HgZnBiI (P3m1)

This crystal was modelled from CdZnAsI (P3m1; itself made from ZnTe by substitution) by replacing Cd by Hg, then replacing As by Bi.

How was it computed?
We optimised the atoms and lattice with plane-wave PBE+D3(BJ) in GPAW, keeping the symmetry. For comparison we relaxed it with the machine-learned potential PET-MAD-S 1.6+D3(BJ).

Computing times, on virtual CPUs of a shared server
Method | k-points | One run
PBE+D3(BJ) (GPAW) | 10×10×5 | 3.3 min on 2 CPUs
r2SCAN+D3(BJ) (VASP) | 10×10×5 | not given
PET-MAD-S 1.6+D3(BJ) | n/a | under 1 s on 1 CPU
One run is the wall time to compute the 4-atom cell from scratch, at fixed geometry with those k-points, plus any analysis of its bands, orbitals and charges, which differs between methods.

The formation energy's elemental references include the I2 molecule.

What does the calculation predict?
Property | Method and value
Formation energy (eV/atom) | PBE+D3(BJ) gives −0.112, PET-MAD-S 1.6+D3(BJ) gives −0.163
Volume per atom (Å³) | PBE+D3(BJ) gives 35.43, PET-MAD-S 1.6+D3(BJ) gives 34.93
Bulk modulus (GPa) | PET-MAD-S 1.6+D3(BJ) gives 30
Highest TO phonon at Γ (cm⁻¹) | PBE+D3(BJ) gives 180, PET-MAD-S 1.6+D3(BJ) gives 195

It has no band gap in PBE+D3(BJ).

What is known of its stability?
At 0 K, PBE+D3(BJ) finds no imaginary vibration at the zone centre.

Where are the atoms?
data_HgZnBiI
_symmetry_space_group_name_H-M 'P3m1'
_symmetry_Int_Tables_number 156
_cell_length_a 4.626
_cell_length_b 4.626
_cell_length_c 7.648
_cell_angle_alpha 90
_cell_angle_beta 90
_cell_angle_gamma 120
loop_
_atom_site_label
_atom_site_fract_x
_atom_site_fract_y
_atom_site_fract_z
Zn1 0.3333 0.6667 0.9446
Bi1 0.6667 0.3333 0.9182
Hg1 0.6667 0.3333 0.553
I1 0.3333 0.6667 0.3342